Relaxed structures from a DFT study of interstitial O in InSe (R3m)

They can include metastable forms and reference structures, such as a clean host or a free molecule. Learned potentials proposed many of the starting structures, and made any amorphous part.

A periodic cell (In24OSe24, charge -2), relaxed in r2SCAN+rVV10:
49
Lattice="-8.0384 2.3205 -8.4174 -2.0096 -8.1217 -8.4174 -10.048 1.1602 8.4174" pbc="T T T"
In -9.986 -5.764 -14.037
Se -10.091 -3.462 -12.773
Se -10.082 -5.817 -9.787
Se -6.019 -5.782 -9.71
Se -12.048 -2.327 -9.661
Se -8.015 -2.325 -9.71
In -16.117 -4.669 -8.419
In -12.031 -4.677 -8.428
In -8.064 -4.657 -8.4
In -4.015 -4.648 -8.354
In -9.995 -1.184 -8.423
In -6.038 -1.137 -8.351
O -6.021 -3.475 -6.484
In -7.799 -4.506 -5.655
In -16.125 -4.699 -5.626
In -11.985 -4.66 -5.642
In -4.259 -4.506 -5.612
In -6.025 -1.436 -5.61
In -14.092 -1.175 -5.649
In -10.014 -1.177 -5.642
Se -14.036 -5.774 -4.392
Se -9.982 -5.771 -4.38
Se -16.1 -2.34 -4.402
Se -12.066 -2.319 -4.403
Se -14.061 1.144 -4.395
Se -6.033 1.111 -4.356
Se -10.027 1.161 -4.422
Se -6.038 -5.92 -4.211
Se -8.136 -2.281 -4.206
Se -3.92 -2.27 -4.177
Se -12.052 -4.645 -1.346
Se -8.046 -4.645 -1.25
Se -14.093 -1.168 -1.268
Se -6.024 -1.153 -1.252
Se -16.081 2.342 -1.339
Se -10.078 -1.155 -1.233
Se -1.983 -1.151 -1.22
Se -12.069 2.286 -1.226
In -12.003 -6.921 -0.002
In -10.098 -3.503 -0.007
In -6.033 -3.482 -0.005
In -12.119 -0.041 0.041
In -8.049 0.042 -0.022
In -4.009 0.052 -0.006
In -10.119 -3.503 2.787
In -12.079 -0.013 2.824
In -4.008 0.023 2.778
In -8.004 0.066 2.766
Se -9.999 -1.153 4.009

A periodic cell (In24OSe24), relaxed in r2SCAN+rVV10:
49
Lattice="-8.0384 2.3205 -8.4174 -2.0096 -8.1217 -8.4174 -10.048 1.1602 8.4174" pbc="T T T"
In -10.089 -5.829 -14.109
Se -10.033 -3.513 -12.824
Se -10.052 -5.809 -9.757
Se -8.041 -2.367 -9.753
Se -6.03 -5.828 -9.686
Se -12.064 -2.305 -9.717
In -16.082 -4.655 -8.501
In -8.074 -4.661 -8.457
In -12.058 -4.643 -8.483
In -10.035 -1.103 -8.5
In -8.086 -4.666 -5.692
In -3.974 -4.659 -5.69
In -16.071 -4.65 -5.725
In -12.06 -4.639 -5.699
In -6.046 -1.205 -5.698
In -14.088 -1.134 -5.71
In -10.055 -1.074 -5.736
In -12.035 2.142 -5.186
Se -6.022 -5.804 -4.457
Se -8.071 -2.352 -4.455
Se -12.047 -2.292 -4.48
Se -6.02 1.14 -4.471
Se -14.069 -5.807 -4.442
Se -10.073 -5.831 -4.411
Se -16.065 -2.362 -4.416
Se -4.015 -2.34 -4.422
Se -14.217 1.075 -4.257
Se -9.876 1.069 -4.189
Se -1.871 -1.227 -1.557
Se -6.161 -1.23 -1.501
Se -12.063 -4.669 -1.354
Se -8.039 -4.675 -1.368
Se -14.066 -1.211 -1.345
Se -10.061 -1.205 -1.296
Se -16.096 2.287 -1.302
Se -12.053 2.304 -1.34
In -4.008 -0.183 -0.492
In -10.041 -3.548 -0.069
In -6.057 -3.456 -0.068
In -16.08 -0.054 -0.066
In -12.078 -0.024 -0.071
In -8.031 -0.014 -0.083
In -0.045 -0.026 -0.071
In -14.033 -3.507 -0.046
O -3.856 -0.985 1.369
In -10.03 -3.549 2.712
In -12.069 -0.009 2.708
In -8.016 -0.013 2.705
Se -10.043 -1.198 3.92

A periodic cell (In24OSe24, charge -1, atomic moments summing to 0.7 μB), relaxed in r2SCAN+rVV10:
49
Lattice="-8.0384 2.3205 -8.4174 -2.0096 -8.1217 -8.4174 -10.048 1.1602 8.4174" pbc="T T T"
In -9.994 -5.76 -14.042
Se -10.107 -3.46 -12.776
Se -10.069 -5.806 -9.78
Se -6.025 -5.784 -9.706
Se -12.052 -2.321 -9.675
Se -8.022 -2.324 -9.715
In -16.107 -4.66 -8.428
In -12.034 -4.664 -8.435
In -8.057 -4.647 -8.403
In -4.021 -4.635 -8.37
In -10.008 -1.179 -8.426
In -6.037 -1.156 -8.365
O -6.022 -3.482 -6.487
In -16.116 -4.693 -5.625
In -11.986 -4.662 -5.635
In -7.803 -4.508 -5.635
In -4.254 -4.506 -5.603
In -6.024 -1.444 -5.595
In -14.099 -1.179 -5.643
In -10.018 -1.176 -5.632
Se -14.036 -5.773 -4.381
Se -9.978 -5.773 -4.369
Se -16.103 -2.344 -4.385
Se -12.07 -2.323 -4.399
Se -14.07 1.142 -4.391
Se -6.04 1.094 -4.381
Se -10.02 1.162 -4.409
Se -6.038 -5.917 -4.206
Se -8.136 -2.286 -4.198
Se -3.917 -2.274 -4.173
Se -12.052 -4.64 -1.342
Se -8.041 -4.645 -1.272
Se -14.087 -1.161 -1.277
Se -6.02 -1.153 -1.263
Se -16.079 2.334 -1.329
Se -10.071 -1.158 -1.234
Se -1.989 -1.15 -1.227
Se -12.062 2.303 -1.246
In -12.009 -6.923 -0.015
In -10.083 -3.509 -0.009
In -6.036 -3.482 -0.011
In -12.11 -0.023 0.031
In -8.043 0.04 -0.029
In -4.013 0.043 -0.002
In -10.114 -3.509 2.795
In -12.07 -0.008 2.828
In -4.009 0.016 2.789
In -8.011 0.06 2.771
Se -9.999 -1.162 4.021

A periodic cell (In24OSe24), relaxed in r2SCAN+rVV10:
49
Lattice="-8.0384 2.3205 -8.4174 -2.0096 -8.1217 -8.4174 -10.048 1.1602 8.4174" pbc="T T T"
In -10.095 -5.78 -14.112
Se -10.028 -3.488 -12.774
Se -6.176 -5.887 -9.969
Se -10.049 -5.765 -9.699
Se -12.071 -2.296 -9.708
Se -8.026 -2.334 -9.676
In -16.099 -4.625 -8.456
In -7.955 -4.677 -8.425
In -12.061 -4.625 -8.444
In -10.047 -1.155 -8.441
O -4.871 -4.628 -7.036
In -7.977 -4.665 -5.654
In -16.114 -4.614 -5.673
In -12.066 -4.596 -5.668
In -6.029 -1.155 -5.672
In -14.081 -1.129 -5.666
In -10.061 -1.144 -5.659
In -4.158 -4.607 -5.141
Se -14.081 -5.758 -4.411
Se -10.068 -5.754 -4.4
Se -16.1 -2.286 -4.408
Se -12.073 -2.286 -4.382
Se -8.036 -2.317 -4.415
Se -14.09 1.19 -4.417
Se -10.077 1.19 -4.413
Se -6.082 1.183 -4.434
Se -4.032 -2.165 -4.25
Se -6.194 -5.895 -4.129
Se -14.058 -1.038 -1.414
Se -12.026 -4.635 -1.338
Se -8.081 -4.608 -1.28
Se -10.068 -1.128 -1.31
Se -6.071 -1.145 -1.283
Se -2.033 -1.148 -1.288
Se -16.1 2.332 -1.299
Se -12.064 2.319 -1.269
In -14.191 -3.47 -0.51
In -12.08 -6.949 -0.045
In -6.055 -3.461 -0.026
In -10.073 -3.424 -0.013
In -16.059 -0.001 -0.026
In -12.07 -0.002 -0.008
In -8.07 0.039 -0.024
In -4.047 0.059 -0.049
In -4.046 0.077 2.747
In -10.079 -3.421 2.767
In -12.075 0.018 2.78
In -8.069 0.046 2.762
Se -10.063 -1.123 4.061

A periodic cell (In24OSe24), relaxed in r2SCAN+rVV10:
49
Lattice="-8.0384 2.3205 -8.4174 -2.0096 -8.1217 -8.4174 -10.048 1.1602 8.4174" pbc="T T T"
In -10.066 -5.781 -14.07
Se -10.049 -3.491 -12.763
Se -9.947 -5.826 -9.787
Se -5.975 -5.794 -9.689
Se -12.046 -2.307 -9.744
Se -8.001 -2.306 -9.713
In -15.786 -4.589 -8.688
In -12.004 -4.693 -8.595
In -8.008 -4.633 -8.439
In -10.027 -1.192 -8.44
O -14.922 -4.381 -6.821
In -12.442 -4.647 -5.881
In -8.1 -4.661 -5.656
In -10.071 -1.223 -5.666
In -14.115 -1.126 -5.685
In -4.014 -4.652 -5.64
In -18.086 -1.186 -5.625
In -6.018 -1.232 -5.645
In -15.905 -4.603 -5.006
Se -10.18 -5.733 -4.511
Se -12.134 -2.381 -4.491
Se -6.044 -5.808 -4.41
Se -8.048 -2.338 -4.375
Se -3.991 -2.336 -4.363
Se -10.039 1.115 -4.41
Se -6.045 1.124 -4.415
Se -14.072 1.197 -4.392
Se -16.067 -2.145 -4.205
Se -13.882 -5.94 -4.078
Se -11.924 2.213 -1.528
Se -8.008 -4.572 -1.369
Se -11.998 -4.631 -1.295
Se -13.997 -1.163 -1.268
Se -5.967 -1.15 -1.333
Se -1.945 -1.181 -1.269
Se -10.025 -1.182 -1.249
Se -15.957 2.353 -1.121
In -12.03 -6.926 0
In -14.003 -3.483 -0.008
In -10.002 -3.505 0.011
In -6.01 -3.461 -0.04
In -16.024 -0.049 0.002
In -12.008 0.048 -0.002
In -7.976 -0.004 -0.045
In -3.974 -0.017 -0.028
In -8.029 0.058 2.737
In -12.055 0.04 2.794
In -4.015 -0.016 2.757
Se -10.023 -1.162 3.991

A periodic cell (In24OSe24, charge -2), relaxed in r2SCAN+rVV10:
49
Lattice="-8.0384 2.3205 -8.4174 -2.0096 -8.1217 -8.4174 -10.048 1.1602 8.4174" pbc="T T T"
In -10.057 -5.863 -14.105
Se -9.951 -3.516 -12.871
Se -10.007 -5.829 -9.785
Se -6.032 -5.839 -9.751
Se -8.027 -2.275 -9.83
Se -12.004 -2.332 -9.684
In -16.057 -4.68 -8.48
In -11.989 -4.691 -8.49
In -8.022 -4.583 -8.496
In -9.987 -1.096 -8.473
In -4.051 -4.724 -8.443
O -7.835 -7.093 -6.615
In -7.922 -5.021 -5.78
In -16.039 -4.704 -5.705
In -11.963 -4.713 -5.711
In -3.985 -4.704 -5.657
In -6.024 -1.256 -5.676
In -14.003 -1.176 -5.688
In -9.927 -1.192 -5.675
In -12.132 2.327 -5.533
Se -14.01 -5.844 -4.459
Se -7.981 -2.465 -4.457
Se -11.988 -2.38 -4.479
Se -3.93 -2.343 -4.456
Se -5.991 1.104 -4.452
Se -10.03 -5.832 -4.355
Se -16.014 -2.386 -4.445
Se -9.964 1.087 -4.336
Se -5.878 -5.791 -4.227
Se -14.049 0.995 -4.239
Se -10.087 -1.244 -1.427
Se -2.049 -1.153 -1.361
Se -12.053 -4.678 -1.296
Se -8.005 -4.676 -1.315
Se -14.063 -1.23 -1.282
Se -5.998 -1.173 -1.349
Se -16.072 2.296 -1.303
Se -12.026 2.274 -1.31
In -10.03 -3.506 -0.06
In -6 -3.461 -0.058
In -12.02 -0.072 -0.061
In -8.084 -0.069 -0.106
In -0.066 -0.064 -0.065
In -16.088 -0.043 -0.051
In -4.163 0.057 0.151
In -7.674 0.074 2.619
In -9.961 -3.458 2.727
In -11.923 -0.066 2.724
Se -9.896 -1.156 3.953

A periodic cell (In24OSe24, charge -2), relaxed in r2SCAN+rVV10:
49
Lattice="-8.0384 2.3205 -8.4174 -2.0096 -8.1217 -8.4174 -10.048 1.1602 8.4174" pbc="T T T"
In -10.072 -5.782 -14.043
Se -10.044 -3.434 -12.808
Se -10.171 -5.739 -9.851
Se -6.106 -5.759 -9.706
Se -8.142 -2.294 -9.72
Se -12.112 -2.28 -9.615
In -8.188 -4.76 -8.371
In -16.171 -4.623 -8.407
In -12.082 -4.641 -8.428
In -4.146 -4.637 -8.386
In -6.175 -1.188 -8.401
In -10.07 -1.068 -8.417
O -8.216 -6.79 -7.125
In -8.027 -4.758 -5.66
In -12.029 -4.652 -5.643
In -16.096 -4.62 -5.631
In -4.082 -4.633 -5.598
In -9.999 -1.168 -5.62
In -6.096 -1.185 -5.603
In -14.093 -1.105 -5.622
In -11.988 2.301 -5.461
Se -14.076 -5.775 -4.385
Se -16.102 -2.296 -4.369
Se -12.076 -2.311 -4.403
Se -4.016 -2.291 -4.372
Se -6.033 1.176 -4.367
Se -10.074 -5.776 -4.3
Se -8.049 -2.325 -4.28
Se -14.109 1.175 -4.311
Se -6.014 -5.777 -4.23
Se -9.966 1.117 -4.249
Se -10.197 -1.178 -1.377
Se -6.077 -1.136 -1.294
Se -12.139 -4.615 -1.208
Se -8.108 -4.615 -1.242
Se -14.155 -1.14 -1.219
Se -2.221 -1.059 -1.156
Se -16.176 2.328 -1.22
Se -12.136 2.334 -1.23
In -8.141 0.07 -0.122
In -10.117 -3.414 0.011
In -6.099 -3.41 0.012
In -12.105 -0.01 0.014
In -0.159 -0.007 0.004
In -4.474 0.265 0.296
In -7.809 0.194 2.576
In -10.047 -3.362 2.8
In -12.008 -0.005 2.801
Se -9.97 -1.068 4.033

A periodic cell (In64OSe64, charge -2), relaxed in r2SCAN+rVV10:
129
Lattice="-16.0767 0 0 -8.0384 -13.9229 0 -8.0384 -4.641 16.8348" pbc="T T T"
In -24.111 -13.918 2.773
In -20.105 -13.917 2.771
In -16.08 -13.919 2.762
In -12.059 -13.919 2.759
In -22.107 -10.45 2.772
In -18.091 -10.443 2.767
In -14.069 -10.444 2.76
In -10.045 -10.444 2.767
In -20.095 -6.963 2.763
In -16.08 -6.959 2.761
In -12.057 -6.958 2.761
In -8.044 -6.963 2.762
In -18.085 -3.481 2.76
In -14.068 -3.475 2.768
In -10.053 -3.481 2.762
In -6.032 -3.481 2.764
Se -20.098 -11.603 4.046
Se -16.078 -11.603 4.036
Se -12.06 -11.603 4.034
Se -8.039 -11.604 4.048
Se -18.087 -8.122 4.036
Se -14.07 -8.123 4.027
Se -10.052 -8.122 4.036
Se -6.032 -8.121 4.033
Se -16.079 -4.641 4.035
Se -12.06 -4.642 4.037
Se -8.044 -4.643 4.034
Se -4.02 -4.641 4.032
Se -14.069 -1.158 4.046
Se -10.051 -1.161 4.033
Se -6.031 -1.159 4.032
Se -2.015 -1.162 4.033
Se -18.115 -10.456 7.038
Se -10.029 -10.45 7.044
Se -14.067 -3.453 7.041
Se -24.124 -13.925 7.135
Se -20.087 -13.927 7.138
Se -16.075 -13.912 7.136
Se -12.055 -13.908 7.139
Se -22.108 -10.428 7.137
Se -14.066 -10.422 7.107
Se -20.089 -6.963 7.134
Se -16.063 -6.967 7.106
Se -12.074 -6.967 7.113
Se -8.051 -6.965 7.145
Se -18.074 -3.482 7.137
Se -10.057 -3.486 7.145
Se -6.027 -3.478 7.115
In -22.105 -12.758 8.385
In -18.086 -12.716 8.392
In -14.066 -12.706 8.396
In -10.042 -12.71 8.394
In -20.06 -9.301 8.392
In -16.1 -9.291 8.427
In -12.044 -9.285 8.445
In -8.079 -9.306 8.397
In -18.041 -5.824 8.394
In -14.068 -5.778 8.443
In -10.097 -5.826 8.406
In -6.029 -5.804 8.387
In -16.032 -2.336 8.394
In -12.1 -2.338 8.395
In -8.042 -2.316 8.387
In -4.01 -2.313 8.384
O -14.058 -8.113 10.357
In -24.055 -16.29 11.189
In -20.158 -16.283 11.189
In -28.127 -16.235 11.164
In -16.085 -16.233 11.167
In -22.105 -12.759 11.174
In -26.135 -12.685 11.189
In -18.078 -12.688 11.187
In -14.068 -12.722 11.188
In -24.184 -9.31 11.191
In -20.028 -9.308 11.185
In -15.828 -9.134 11.175
In -12.298 -9.139 11.194
In -14.068 -6.077 11.193
In -22.105 -5.809 11.167
In -18.056 -5.816 11.186
In -10.084 -5.819 11.199
Se -24.127 -13.93 12.407
Se -20.087 -13.926 12.413
Se -16.084 -13.925 12.428
Se -12.053 -13.928 12.425
Se -22.104 -10.429 12.412
Se -20.104 -6.963 12.425
Se -8.03 -6.964 12.428
Se -18.092 -3.471 12.426
Se -10.049 -3.468 12.427
Se -6.031 -3.48 12.43
Se -18.035 -10.412 12.458
Se -10.094 -10.413 12.475
Se -14.066 -3.537 12.473
Se -14.071 -10.55 12.617
Se -16.177 -6.907 12.615
Se -11.965 -6.907 12.629
Se -28.135 -16.244 15.541
Se -24.116 -16.241 15.535
Se -20.09 -16.242 15.535
Se -16.071 -16.245 15.543
Se -26.123 -12.766 15.536
Se -22.103 -12.762 15.534
Se -18.082 -12.767 15.537
Se -24.11 -9.28 15.535
Se -20.096 -9.279 15.536
Se -16.076 -9.282 15.541
Se -12.056 -9.283 15.542
Se -22.103 -5.8 15.544
Se -14.067 -5.801 15.542
Se -10.033 -5.793 15.546
Se -14.066 -12.778 15.552
Se -18.098 -5.794 15.551
In -28.138 -18.558 16.822
In -30.141 -15.089 16.823
In -26.123 -15.083 16.811
In -22.102 -15.083 16.804
In -18.083 -15.083 16.812
In -24.114 -11.601 16.804
In -20.091 -11.6 16.804
In -16.075 -11.602 16.808
In -12.054 -11.604 16.808
In -22.103 -8.122 16.813
In -18.086 -8.121 16.808
In -14.065 -8.121 16.812
In -10.043 -8.12 16.805
In -16.077 -4.637 16.807
In -12.054 -4.639 16.805
In -8.031 -4.637 16.822

A periodic cell (In64OSe64), relaxed in r2SCAN+rVV10:
129
Lattice="-16.0767 0 0 -8.0384 -13.9229 0 -8.0384 -4.641 16.8348" pbc="T T T"
O -3.924 -0.782 1.397
In -24.151 -13.928 2.773
In -20.102 -13.902 2.756
In -16.064 -13.915 2.768
In -22.097 -10.42 2.764
In -18.109 -10.411 2.761
In -14.108 -10.427 2.756
In -10.023 -10.432 2.758
In -12.058 -6.961 2.766
In -20.099 -6.916 2.763
In -16.083 -6.935 2.762
In -8.04 -6.942 2.761
In -14.07 -3.487 2.766
In -10.053 -3.486 2.763
In -18.09 -3.381 2.763
In -6.037 -3.4 2.758
In -12.051 -14.018 3.275
Se -20.101 -11.588 4.043
Se -16.103 -11.59 4.032
Se -8.031 -11.597 4.032
Se -12.067 -11.541 4.041
Se -18.097 -8.094 4.034
Se -14.076 -8.117 4.032
Se -10.046 -8.121 4.034
Se -6.027 -8.098 4.031
Se -16.089 -4.626 4.03
Se -12.06 -4.645 4.042
Se -8.039 -4.632 4.028
Se -4.025 -4.581 4.007
Se -14.069 -1.15 4.013
Se -10.057 -1.151 4.012
Se -6.178 -1.203 4.223
Se -17.942 -1.209 4.263
Se -24.106 -13.904 7.138
Se -20.093 -13.909 7.118
Se -16.088 -13.905 7.146
Se -22.096 -10.442 7.118
Se -18.086 -10.44 7.127
Se -14.065 -10.442 7.12
Se -10.046 -10.444 7.117
Se -20.091 -6.959 7.103
Se -16.077 -6.961 7.114
Se -12.053 -6.961 7.108
Se -8.031 -6.963 7.112
Se -18.089 -3.482 7.13
Se -14.07 -3.468 7.107
Se -10.041 -3.469 7.106
Se -6.025 -3.48 7.129
Se -12.061 -13.919 7.153
In -22.092 -12.752 8.408
In -18.097 -12.751 8.414
In -14.075 -12.748 8.413
In -10.04 -12.75 8.409
In -20.093 -9.269 8.392
In -16.072 -9.278 8.388
In -12.053 -9.276 8.386
In -8.031 -9.283 8.381
In -22.095 -5.805 8.384
In -18.087 -5.805 8.39
In -14.063 -5.792 8.372
In -10.041 -5.792 8.371
In -20.095 -2.326 8.41
In -16.075 -2.312 8.388
In -12.053 -2.31 8.374
In -8.037 -2.314 8.392
In -28.14 -16.241 11.197
In -24.124 -16.234 11.175
In -20.099 -16.231 11.161
In -16.078 -16.235 11.18
In -26.128 -12.752 11.196
In -22.102 -12.756 11.196
In -18.094 -12.756 11.2
In -14.071 -12.75 11.2
In -24.113 -9.293 11.166
In -20.099 -9.272 11.184
In -16.078 -9.286 11.175
In -12.06 -9.278 11.176
In -22.094 -5.803 11.168
In -18.098 -5.801 11.175
In -14.078 -5.793 11.158
In -10.04 -5.795 11.158
Se -16.084 -6.961 12.429
Se -8.032 -6.968 12.418
Se -12.061 -6.946 12.424
Se -14.069 -3.475 12.433
Se -10.058 -3.478 12.435
Se -24.118 -13.921 12.458
Se -20.1 -13.929 12.465
Se -16.081 -13.92 12.463
Se -12.061 -13.919 12.463
Se -22.108 -10.435 12.46
Se -18.089 -10.433 12.46
Se -14.067 -10.428 12.464
Se -10.051 -10.429 12.458
Se -20.099 -6.956 12.464
Se -18.087 -3.483 12.452
Se -6.04 -3.488 12.452
Se -9.911 -5.844 15.337
Se -14.192 -5.84 15.363
Se -28.133 -16.231 15.526
Se -24.136 -16.24 15.537
Se -20.101 -16.2 15.545
Se -16.061 -16.242 15.544
Se -22.108 -12.76 15.54
Se -18.078 -12.764 15.538
Se -26.126 -12.736 15.534
Se -14.054 -12.741 15.54
Se -24.118 -9.263 15.546
Se -20.093 -9.292 15.532
Se -16.071 -9.273 15.544
Se -12.053 -9.222 15.574
Se -22.105 -5.795 15.563
Se -18.089 -5.798 15.558
In -12.046 -4.741 16.355
In -28.132 -18.546 16.81
In -26.139 -15.055 16.805
In -22.143 -15.073 16.812
In -18.056 -15.077 16.813
In -14.05 -15.062 16.809
In -24.113 -11.576 16.809
In -20.09 -11.606 16.811
In -16.069 -11.587 16.809
In -12.049 -11.562 16.811
In -22.097 -8.13 16.813
In -18.088 -8.131 16.811
In -14.072 -8.049 16.814
In -10.04 -8.028 16.82
In -16.059 -4.64 16.806
In -8.064 -4.646 16.809

A periodic cell (In24OSe24), relaxed in HSE06:
49
Lattice="-8.0384 2.3205 -8.4174 -2.0096 -8.1217 -8.4174 -10.048 1.1602 8.4174" pbc="T T T"
In -10.084 -5.841 -14.107
Se -10.03 -3.519 -12.847
Se -10.052 -5.823 -9.735
Se -6.028 -5.825 -9.673
Se -8.044 -2.361 -9.741
Se -12.064 -2.311 -9.707
In -16.081 -4.658 -8.491
In -8.073 -4.657 -8.462
In -12.059 -4.647 -8.483
In -10.042 -1.106 -8.499
In -16.067 -4.652 -5.716
In -8.079 -4.66 -5.697
In -3.973 -4.661 -5.697
In -12.061 -4.64 -5.704
In -6.042 -1.204 -5.706
In -14.089 -1.136 -5.712
In -10.049 -1.086 -5.733
In -12.042 2.152 -5.206
Se -14.062 -5.815 -4.451
Se -6.021 -5.804 -4.471
Se -12.049 -2.295 -4.494
Se -8.057 -2.349 -4.462
Se -6.017 1.135 -4.48
Se -10.068 -5.828 -4.436
Se -16.073 -2.354 -4.435
Se -4.019 -2.346 -4.437
Se -14.216 1.074 -4.269
Se -9.892 1.066 -4.211
Se -6.157 -1.24 -1.492
Se -1.874 -1.234 -1.548
Se -12.055 -4.68 -1.332
Se -8.044 -4.677 -1.347
Se -14.072 -1.205 -1.328
Se -10.061 -1.195 -1.292
Se -16.088 2.287 -1.289
Se -12.055 2.299 -1.322
In -4.007 -0.178 -0.487
In -14.026 -3.506 -0.05
In -10.042 -3.534 -0.067
In -6.06 -3.467 -0.069
In -16.085 -0.05 -0.066
In -12.078 -0.027 -0.065
In -8.029 -0.028 -0.078
In -0.042 -0.04 -0.068
O -3.869 -0.921 1.362
In -10.034 -3.529 2.712
In -12.07 -0.015 2.712
In -8.023 -0.018 2.708
Se -10.045 -1.187 3.929

A periodic cell (In24OSe24, charge -2), relaxed in HSE06:
49
Lattice="-8.0384 2.3205 -8.4174 -2.0096 -8.1217 -8.4174 -10.048 1.1602 8.4174" pbc="T T T"
In -9.991 -5.766 -14.029
Se -10.097 -3.462 -12.792
Se -10.09 -5.825 -9.763
Se -6.024 -5.789 -9.699
Se -12.054 -2.326 -9.653
Se -8.022 -2.327 -9.697
In -16.114 -4.662 -8.409
In -12.034 -4.671 -8.421
In -8.071 -4.664 -8.405
In -4.006 -4.656 -8.37
In -20.047 -4.61 -8.407
In -14.07 -1.163 -8.414
In -10.005 -1.184 -8.422
In -6.035 -1.133 -8.37
O -6.02 -3.476 -6.452
In -7.776 -4.495 -5.664
In -16.131 -4.696 -5.621
In -11.979 -4.662 -5.638
In -4.268 -4.497 -5.631
In -6.023 -1.449 -5.632
In -14.097 -1.177 -5.645
In -10.018 -1.176 -5.64
Se -14.036 -5.773 -4.41
Se -9.978 -5.767 -4.386
Se -16.101 -2.337 -4.41
Se -12.07 -2.319 -4.417
Se -14.064 1.144 -4.411
Se -6.038 1.105 -4.378
Se -10.035 1.16 -4.433
Se -6.032 -5.918 -4.226
Se -8.134 -2.277 -4.226
Se -3.913 -2.267 -4.205
Se -12.039 -4.653 -1.322
Se -14.085 -1.168 -1.259
Se -16.079 2.349 -1.32
Se -8.039 -4.644 -1.242
Se -10.068 -1.161 -1.216
Se -6.027 -1.159 -1.241
Se -1.989 -1.15 -1.208
Se -12.07 2.303 -1.218
In -10.084 -3.506 0.003
In -12.109 -0.029 0.032
In -8.045 0.033 -0.006
In -4.015 0.045 -0.004
In -10.122 -3.505 2.79
In -12.069 -0.007 2.814
In -4.012 0.025 2.777
In -8.009 0.073 2.778
Se -10.004 -1.156 3.999

A periodic cell (In24OSe24, charge -1, net moment 1 μB), relaxed in HSE06:
49
Lattice="-8.0384 2.3205 -8.4174 -2.0096 -8.1217 -8.4174 -10.048 1.1602 8.4174" pbc="T T T"
In -10.005 -5.781 -14.027
Se -10.098 -3.468 -12.809
Se -10.077 -5.825 -9.742
Se -6.028 -5.795 -9.68
Se -8.038 -2.324 -9.682
Se -12.052 -2.315 -9.647
In -12.037 -4.662 -8.429
In -8.065 -4.658 -8.405
In -3.999 -4.651 -8.387
In -20.059 -4.614 -8.407
In -16.097 -4.649 -8.409
In -14.074 -1.163 -8.41
In -10.018 -1.164 -8.413
In -6.027 -1.142 -8.398
O -6.024 -3.489 -6.437
In -7.773 -4.487 -5.654
In -16.127 -4.686 -5.618
In -11.993 -4.666 -5.64
In -4.266 -4.495 -5.642
In -6.026 -1.469 -5.643
In -14.099 -1.179 -5.637
In -10.045 -1.16 -5.632
Se -14.043 -5.774 -4.409
Se -9.983 -5.77 -4.399
Se -16.104 -2.338 -4.401
Se -12.078 -2.331 -4.414
Se -14.078 1.141 -4.401
Se -6.038 1.084 -4.411
Se -10.035 1.161 -4.408
Se -6.03 -5.92 -4.245
Se -8.142 -2.267 -4.246
Se -3.908 -2.266 -4.237
Se -12.025 -4.656 -1.311
Se -14.069 -1.164 -1.262
Se -16.072 2.36 -1.304
Se -8.039 -4.639 -1.24
Se -10.062 -1.154 -1.222
Se -6.02 -1.16 -1.23
Se -1.994 -1.146 -1.215
Se -12.066 2.311 -1.228
In -10.072 -3.491 0.002
In -12.092 -0.014 0.022
In -8.042 0.02 -0.005
In -4.011 0.036 0.007
In -10.115 -3.507 2.793
In -12.053 0.005 2.804
In -4.016 0.003 2.793
In -8.02 0.063 2.787
Se -10.013 -1.164 4.005

A periodic cell (In24OSe24), relaxed in DD-RSH-CAM:
49
Lattice="-8.0384 2.3205 -8.4174 -2.0096 -8.1217 -8.4174 -10.048 1.1602 8.4174" pbc="T T T"
In -10.078 -5.842 -14.098
Se -10.028 -3.522 -12.836
Se -8.045 -2.358 -9.753
Se -10.049 -5.822 -9.744
Se -6.03 -5.836 -9.665
Se -12.066 -2.314 -9.718
In -16.081 -4.657 -8.498
In -8.074 -4.652 -8.47
In -12.057 -4.649 -8.491
In -10.046 -1.108 -8.507
In -16.068 -4.651 -5.706
In -8.082 -4.659 -5.69
In -3.967 -4.661 -5.691
In -12.06 -4.638 -5.695
In -6.043 -1.202 -5.698
In -14.089 -1.14 -5.706
In -10.051 -1.086 -5.728
In -12.04 2.144 -5.225
Se -6.019 -5.813 -4.482
Se -12.049 -2.294 -4.483
Se -8.059 -2.348 -4.456
Se -6.015 1.135 -4.467
Se -14.062 -5.815 -4.444
Se -10.069 -5.827 -4.425
Se -16.073 -2.354 -4.423
Se -4.023 -2.347 -4.429
Se -14.209 1.075 -4.272
Se -9.897 1.069 -4.211
Se -6.152 -1.234 -1.488
Se -1.878 -1.23 -1.545
Se -8.043 -4.678 -1.357
Se -12.054 -4.674 -1.344
Se -14.069 -1.207 -1.338
Se -10.065 -1.197 -1.303
Se -16.088 2.286 -1.295
Se -12.055 2.301 -1.332
In -4.005 -0.187 -0.465
In -14.025 -3.507 -0.059
In -10.039 -3.534 -0.076
In -6.06 -3.469 -0.077
In -16.084 -0.054 -0.076
In -12.079 -0.025 -0.073
In -8.035 -0.027 -0.086
O -3.876 -0.907 1.364
In -10.034 -3.529 2.722
In -12.071 -0.016 2.722
In -8.024 -0.016 2.716
Se -10.044 -1.187 3.938
In -10.085 1.127 8.341
